Relaxed structures: TaTi4W5

In TaTi4W5, every Ta atom was replaced by Al or Hf. Each began in the structure of TaTi4W5, and the atoms and the lattice relaxed within its symmetry.

TaTi4W5 (P4/mmm), relaxed in LDA (VASP):
{"group": "P4/mmm", "cell": {"a": 3.147, "c": 15.497}, "sites": [["Ta", "1a", 0, 0, 0], ["Ti", "2g", 0, 0, 0.2034], ["Ti", "2g", 0, 0, 0.401], ["W", "1d", 0.5, 0.5, 0.5], ["W", "2h", 0.5, 0.5, 0.1033], ["W", "2h", 0.5, 0.5, 0.3037]]}

TaTi4W5 (P4/mmm), relaxed in TM (VASP):
{"group": "P4/mmm", "cell": {"a": 3.186, "c": 15.758}, "sites": [["Ta", "1a", 0, 0, 0], ["Ti", "2g", 0, 0, 0.2028], ["Ti", "2g", 0, 0, 0.4008], ["W", "1d", 0.5, 0.5, 0.5], ["W", "2h", 0.5, 0.5, 0.1024], ["W", "2h", 0.5, 0.5, 0.303]]}

TaTi4W5 (P4/mmm), relaxed in r2SCAN+D3(BJ)+SOC (our DFT code):
{"group": "P4/mmm", "cell": {"a": 3.179, "c": 15.662}, "sites": [["Ta", "1a", 0, 0, 0], ["Ti", "2g", 0, 0, 0.2033], ["Ti", "2g", 0, 0, 0.401], ["W", "1d", 0.5, 0.5, 0.5], ["W", "2h", 0.5, 0.5, 0.1025], ["W", "2h", 0.5, 0.5, 0.3036]]}

TaTi4W5 (P4/mmm), relaxed in HSE06 (our DFT code):
{"group": "P4/mmm", "cell": {"a": 3.186, "c": 15.771}, "sites": [["Ta", "1a", 0, 0, 0], ["Ti", "2g", 0, 0, 0.2032], ["Ti", "2g", 0, 0, 0.4009], ["W", "1d", 0.5, 0.5, 0.5], ["W", "2h", 0.5, 0.5, 0.1024], ["W", "2h", 0.5, 0.5, 0.3042]]}

AlTi4W5 (P4/mmm), relaxed in PBEsol (our DFT code):
{"group": "P4/mmm", "cell": {"a": 3.226, "c": 14.815}, "sites": [["Al", "1a", 0, 0, 0], ["Ti", "2g", 0, 0, 0.1928], ["Ti", "2g", 0, 0, 0.3981], ["W", "1d", 0.5, 0.5, 0.5], ["W", "2h", 0.5, 0.5, 0.093], ["W", "2h", 0.5, 0.5, 0.2967]]}

AlTi4W5 (P4/mmm), relaxed in TM (VASP):
{"group": "P4/mmm", "cell": {"a": 3.241, "c": 14.898}, "sites": [["Al", "1a", 0, 0, 0], ["Ti", "2g", 0, 0, 0.1925], ["Ti", "2g", 0, 0, 0.398], ["W", "1d", 0.5, 0.5, 0.5], ["W", "2h", 0.5, 0.5, 0.0917], ["W", "2h", 0.5, 0.5, 0.2968]]}

AlTi4W5 (P4/mmm), relaxed in HSE06 (our DFT code):
{"group": "P4/mmm", "cell": {"a": 3.291, "c": 14.533}, "sites": [["Al", "1a", 0, 0, 0], ["Ti", "2g", 0, 0, 0.1943], ["Ti", "2g", 0, 0, 0.3994], ["W", "1d", 0.5, 0.5, 0.5], ["W", "2h", 0.5, 0.5, 0.09], ["W", "2h", 0.5, 0.5, 0.3014]]}

HfTi4W5 (P4/mmm), relaxed in PBEsol (our DFT code):
{"group": "P4/mmm", "cell": {"a": 3.187, "c": 15.737}, "sites": [["Hf", "1a", 0, 0, 0], ["Ti", "2g", 0, 0, 0.2068], ["Ti", "2g", 0, 0, 0.4028], ["W", "1d", 0.5, 0.5, 0.5], ["W", "2h", 0.5, 0.5, 0.1121], ["W", "2h", 0.5, 0.5, 0.3052]]}

HfTi4W5 (P4/mmm), relaxed in LDA (VASP):
{"group": "P4/mmm", "cell": {"a": 3.159, "c": 15.611}, "sites": [["Hf", "1a", 0, 0, 0], ["Ti", "2g", 0, 0, 0.2067], ["Ti", "2g", 0, 0, 0.4027], ["W", "1d", 0.5, 0.5, 0.5], ["W", "2h", 0.5, 0.5, 0.1118], ["W", "2h", 0.5, 0.5, 0.3055]]}

HfTi4W5 (P4/mmm), relaxed in TM (VASP):
{"group": "P4/mmm", "cell": {"a": 3.205, "c": 15.829}, "sites": [["Hf", "1a", 0, 0, 0], ["Ti", "2g", 0, 0, 0.2065], ["Ti", "2g", 0, 0, 0.4026], ["W", "1d", 0.5, 0.5, 0.5], ["W", "2h", 0.5, 0.5, 0.1116], ["W", "2h", 0.5, 0.5, 0.3046]]}

HfTi4W5 (P4/mmm), relaxed in r2SCAN+D3(BJ)+SOC (our DFT code):
{"group": "P4/mmm", "cell": {"a": 3.196, "c": 15.765}, "sites": [["Hf", "1a", 0, 0, 0], ["Ti", "2g", 0, 0, 0.2071], ["Ti", "2g", 0, 0, 0.4029], ["W", "1d", 0.5, 0.5, 0.5], ["W", "2h", 0.5, 0.5, 0.1123], ["W", "2h", 0.5, 0.5, 0.3053]]}

HfTi4W5 (P4/mmm), relaxed in HSE06 (our DFT code):
{"group": "P4/mmm", "cell": {"a": 3.232, "c": 15.671}, "sites": [["Hf", "1a", 0, 0, 0], ["Ti", "2g", 0, 0, 0.2076], ["Ti", "2g", 0, 0, 0.4031], ["W", "1d", 0.5, 0.5, 0.5], ["W", "2h", 0.5, 0.5, 0.1155], ["W", "2h", 0.5, 0.5, 0.3037]]}
